Relaxed structures: Ba3Ti4O9

One point defect at a time was put into Ba3Ti4O9: Ti vacancy (site 1 of 2); Ti vacancy (site 2 of 2); Ba vacancy (9-fold site). The perfect cell has 32 atoms. Its lattice was held, and the atoms relaxed.

Ba3Ti4O9 (R-3m), spin-polarized, relaxed in r2SCAN+rVV10:
{"group": "R-3m", "cell": {"a": 5.631, "c": 22.825}, "sites": [["Ba", "3a", 0, 0, 0], ["Ba", "6c", 0, 0, 0.4248], ["O", "9e", 0, 0.5, 0], ["O", "18h", 0.0093, 0.5046, 0.4437], ["Ti", "6c", 0, 0, 0.1621], ["Ti", "6c", 0, 0, 0.2824]]}

A neutral Ti vacancy (site 1 of 2) in Ba3Ti4O9 (R-3m), 32-atom cell, spin-polarized, relaxed in r2SCAN:
31
Lattice="2.8262 4.8952 0 5.6525 0 0 0 -3.2634 -15.2703" pbc="T T T"
Ti 2.826 -1.632 -14.193
Ba 5.652 0 -13.265
O 1.468 -2.416 -12.751
O 4.185 -2.416 -12.751
O 2.826 -0.063 -12.751
Ti 2.826 1.632 -11.562
Ti 2.826 -1.632 -11.378
O 2.826 0.065 -10.214
O 4.183 2.415 -10.214
O 7.122 2.415 -10.214
Ba 5.652 0 -9.684
Ti 2.826 1.632 -8.777
O 1.436 0.829 -7.66
O 4.217 0.829 -7.66
O 2.826 3.237 -7.66
Ba 5.652 3.263 -7.261
Ti 5.652 0 -6.341
Ba 2.826 1.632 -5.46
O 1.264 -0.73 -5.174
O 4.388 -0.73 -5.174
O 5.652 1.46 -5.174
Ti 5.652 0 -3.595
O 5.652 1.578 -2.416
O 4.193 4.106 -2.416
O 7.112 4.106 -2.416
Ba 2.826 1.632 -2.13
Ti 5.652 3.263 -1.438
Ba 5.652 0 -0.076
O 2.826 0.02 -0.017
O 1.43 2.438 -0.017
O 4.222 2.438 -0.017

A neutral Ti vacancy (site 1 of 2) in Ba3Ti4O9 (R-3m), 32-atom cell, spin-polarized, relaxed in PBEsol:
31
Lattice="2.7902 4.8327 0 5.5803 0 0 0 -3.2218 -15.1314" pbc="T T T"
Ti 2.79 -1.611 -14.063
Ba 5.58 0 -13.153
O 1.443 -2.389 -12.651
O 4.138 -2.389 -12.651
O 2.79 -0.055 -12.651
Ti 2.79 1.611 -11.492
Ti 2.79 -1.611 -11.246
O 2.79 0.058 -10.108
O 4.135 2.387 -10.108
O 7.026 2.387 -10.108
Ba 5.58 0 -9.6
Ti 2.79 1.611 -8.706
O 1.412 0.815 -7.565
O 4.168 0.815 -7.565
O 2.79 3.202 -7.565
Ba 5.58 3.222 -7.141
Ti 5.58 0 -6.335
Ba 2.79 1.611 -5.398
O 1.254 -0.724 -5.088
O 4.327 -0.724 -5.088
O 5.58 1.448 -5.088
Ti 5.58 0 -3.637
O 5.58 1.564 -2.39
O 4.145 4.051 -2.39
O 7.016 4.051 -2.39
Ba 2.79 1.611 -2.125
Ti 5.58 3.222 -1.435
Ba 5.58 0 -0.108
O 2.79 0.013 -0.035
O 1.407 2.41 -0.035
O 4.174 2.41 -0.035

A neutral Ti vacancy (site 1 of 2) in Ba3Ti4O9 (R-3m), 32-atom cell, spin-polarized, relaxed in r2SCAN+rVV10:
31
Lattice="2.8157 4.8769 0 5.6314 0 0 0 -3.2513 -15.2168" pbc="T T T"
Ti 2.816 -1.626 -14.144
Ba 5.631 0 -13.215
O 1.46 -2.408 -12.713
O 4.172 -2.408 -12.713
O 2.816 -0.06 -12.713
Ti 2.816 1.626 -11.534
Ti 2.816 -1.626 -11.326
O 2.816 0.062 -10.171
O 4.17 2.407 -10.171
O 7.093 2.407 -10.171
Ba 5.631 0 -9.658
Ti 2.816 1.626 -8.749
O 1.427 0.824 -7.622
O 4.205 0.824 -7.622
O 2.816 3.23 -7.622
Ba 5.631 3.251 -7.236
Ti 5.631 0 -6.338
Ba 2.816 1.626 -5.432
O 1.26 -0.728 -5.141
O 4.371 -0.728 -5.141
O 5.631 1.455 -5.141
Ti 5.631 0 -3.608
O 5.631 1.575 -2.407
O 4.18 4.089 -2.407
O 7.083 4.089 -2.407
Ba 2.816 1.626 -2.134
Ti 5.631 3.251 -1.436
Ba 5.631 0 -0.077
O 2.816 0.016 -0.024
O 1.422 2.43 -0.024
O 4.21 2.43 -0.024

A neutral Ti vacancy (site 2 of 2) in Ba3Ti4O9 (R-3m), 32-atom cell, spin-polarized, relaxed in r2SCAN:
31
Lattice="2.8262 4.8952 0 5.6525 0 0 0 -3.2634 -15.2703" pbc="T T T"
O 2.826 -3.158 -15.086
O 1.505 -0.869 -15.086
O 4.148 -0.869 -15.086
Ti 2.826 -1.632 -14.113
Ba 5.652 0 -13.299
O 1.46 -2.42 -12.576
O 4.192 -2.42 -12.576
O 2.826 -0.054 -12.576
Ti 2.826 1.632 -11.511
Ti 2.826 -1.632 -11.265
O 2.826 0.046 -10.087
O 4.199 2.424 -10.087
O 7.106 2.424 -10.087
Ba 5.652 0 -9.752
Ti 2.826 1.632 -8.786
O 0 -1.634 -7.647
O 1.415 0.817 -7.647
O 4.238 0.817 -7.647
Ba 5.652 3.263 -7.594
Ti 5.652 0 -6.531
Ba 2.826 1.632 -5.531
O 1.386 -0.8 -5.221
O 4.266 -0.8 -5.221
O 5.652 1.601 -5.221
Ti 5.652 0 -3.886
Ti 5.652 3.263 -3.794
O 5.652 1.636 -2.773
O 4.243 4.077 -2.773
O 7.062 4.077 -2.773
Ba 2.826 1.632 -1.952
Ba 5.652 0 -0.24

A neutral Ti vacancy (site 2 of 2) in Ba3Ti4O9 (R-3m), 32-atom cell, spin-polarized, relaxed in PBEsol:
31
Lattice="2.7902 4.8327 0 5.5803 0 0 0 -3.2218 -15.1314" pbc="T T T"
O 2.79 -3.134 -14.972
O 1.471 -0.849 -14.972
O 4.109 -0.849 -14.972
Ti 2.79 -1.611 -14.003
Ba 5.58 0 -13.179
O 1.438 -2.391 -12.474
O 4.142 -2.391 -12.474
O 2.79 -0.05 -12.474
Ti 2.79 1.611 -11.415
Ti 2.79 -1.611 -11.152
O 2.79 0.036 -9.992
O 4.154 2.398 -9.992
O 7.007 2.398 -9.992
Ba 5.58 0 -9.651
Ti 2.79 1.611 -8.699
O 1.398 0.807 -7.571
O 4.182 0.807 -7.571
O 2.79 3.219 -7.571
Ba 5.58 3.222 -7.511
Ti 5.58 0 -6.466
Ba 2.79 1.611 -5.474
O 1.375 -0.794 -5.166
O 4.206 -0.794 -5.166
O 5.58 1.587 -5.166
Ti 5.58 0 -3.817
Ti 5.58 3.222 -3.789
O 5.58 1.606 -2.72
O 4.181 4.03 -2.72
O 6.98 4.03 -2.72
Ba 2.79 1.611 -1.951
Ba 5.58 0 -0.276

A neutral Ti vacancy (site 2 of 2) in Ba3Ti4O9 (R-3m), 32-atom cell, spin-polarized, relaxed in r2SCAN+rVV10:
31
Lattice="2.8157 4.8769 0 5.6314 0 0 0 -3.2513 -15.2168" pbc="T T T"
O 2.816 -3.152 -15.043
O 1.494 -0.862 -15.043
O 4.138 -0.862 -15.043
Ti 2.816 -1.626 -14.073
Ba 5.631 0 -13.25
O 1.453 -2.412 -12.54
O 4.178 -2.412 -12.54
O 2.816 -0.053 -12.54
Ti 2.816 1.626 -11.476
Ti 2.816 -1.626 -11.227
O 2.816 0.044 -10.051
O 4.186 2.417 -10.051
O 7.077 2.417 -10.051
Ba 5.631 0 -9.723
Ti 2.816 1.626 -8.753
O 0 -1.628 -7.617
O 1.41 0.814 -7.617
O 4.222 0.814 -7.617
Ba 5.631 3.251 -7.567
Ti 5.631 0 -6.502
Ba 2.816 1.626 -5.501
O 1.385 -0.8 -5.199
O 4.246 -0.8 -5.199
O 5.631 1.6 -5.199
Ti 5.631 0 -3.86
Ti 5.631 3.251 -3.784
O 5.631 1.628 -2.75
O 4.226 4.063 -2.75
O 7.037 4.063 -2.75
Ba 2.816 1.626 -1.954
Ba 5.631 0 -0.244

A neutral Ba vacancy (9-fold site) in Ba3Ti4O9 (R-3m), 32-atom cell, spin-polarized, relaxed in r2SCAN:
31
Lattice="2.8262 4.8952 0 5.6525 0 0 0 -3.2634 -15.2703" pbc="T T T"
Ti 2.826 -1.632 -14.147
Ba 5.652 0 -13.216
O 1.46 -2.421 -12.735
O 4.193 -2.421 -12.735
O 2.826 -0.054 -12.735
Ti 2.826 1.632 -11.532
Ti 2.826 -1.632 -11.325
O 2.826 0.071 -10.185
O 4.178 2.412 -10.185
O 7.127 2.412 -10.185
Ba 5.652 0 -9.698
Ti 2.826 1.632 -8.57
O 5.652 -1.62 -7.639
O 4.249 0.81 -7.639
O 7.056 0.81 -7.639
Ba 5.652 3.263 -7.288
Ti 5.652 0 -6.41
O 1.363 -0.787 -5.054
O 4.29 -0.787 -5.054
O 5.652 1.574 -5.054
Ti 5.652 3.263 -3.959
Ti 5.652 0 -3.805
O 5.652 1.679 -2.552
O 4.281 4.055 -2.552
O 7.024 4.055 -2.552
Ba 2.826 1.632 -2.333
Ti 5.652 3.263 -1.192
O 2.826 0.003 -0.056
Ba 5.652 0 -0.097
O 4.237 2.446 -0.056
O 7.068 2.446 -0.056

A neutral Ba vacancy (9-fold site) in Ba3Ti4O9 (R-3m), 32-atom cell, spin-polarized, relaxed in PBEsol (doubtful):
31
Lattice="2.7902 4.8327 0 5.5803 0 0 0 -3.2218 -15.1314" pbc="T T T"
Ti 2.79 -1.611 -14.007
Ba 5.58 0 -13.088
O 1.436 -2.393 -12.629
O 4.145 -2.393 -12.629
O 2.79 -0.047 -12.629
Ti 2.79 1.611 -11.439
Ti 2.79 -1.611 -11.21
O 2.79 0.063 -10.08
O 4.131 2.385 -10.08
O 7.03 2.385 -10.08
Ba 5.58 0 -9.597
Ti 2.79 1.611 -8.493
O 5.58 -1.6 -7.56
O 4.194 0.8 -7.56
O 6.966 0.8 -7.56
Ba 5.58 3.222 -7.232
Ti 5.58 0 -6.322
O 1.366 -0.789 -5.042
O 4.214 -0.789 -5.042
O 5.58 1.578 -5.042
Ti 5.58 3.222 -3.959
Ti 5.58 0 -3.759
O 5.58 1.657 -2.527
O 4.225 4.004 -2.527
O 6.936 4.004 -2.527
Ba 2.79 1.611 -2.274
Ti 5.58 3.222 -1.186
O 2.79 0.005 -0.056
Ba 5.58 0 -0.096
O 4.181 2.414 -0.056
O 6.98 2.414 -0.056

A neutral Ba vacancy (9-fold site) in Ba3Ti4O9 (R-3m), 32-atom cell, spin-polarized, relaxed in r2SCAN+rVV10:
31
Lattice="2.8157 4.8769 0 5.6314 0 0 0 -3.2513 -15.2168" pbc="T T T"
Ti 2.816 -1.626 -14.098
Ba 5.631 0 -13.163
O 1.452 -2.413 -12.691
O 4.179 -2.413 -12.691
O 2.816 -0.051 -12.691
Ti 2.816 1.626 -11.494
Ti 2.816 -1.626 -11.277
O 2.816 0.068 -10.138
O 4.165 2.404 -10.138
O 7.098 2.404 -10.138
Ba 5.631 0 -9.67
Ti 2.816 1.626 -8.547
O 5.631 -1.612 -7.61
O 4.235 0.806 -7.61
O 7.028 0.806 -7.61
Ba 5.631 3.251 -7.283
Ti 5.631 0 -6.389
O 1.361 -0.786 -5.042
O 4.27 -0.786 -5.042
O 5.631 1.572 -5.042
Ti 5.631 3.251 -3.954
Ti 5.631 0 -3.786
O 5.631 1.67 -2.541
O 4.262 4.042 -2.541
O 7.001 4.042 -2.541
Ba 2.816 1.626 -2.334
Ti 5.631 3.251 -1.188
O 2.816 0.004 -0.057
Ba 5.631 0 -0.093
O 4.22 2.437 -0.057
O 7.043 2.437 -0.057
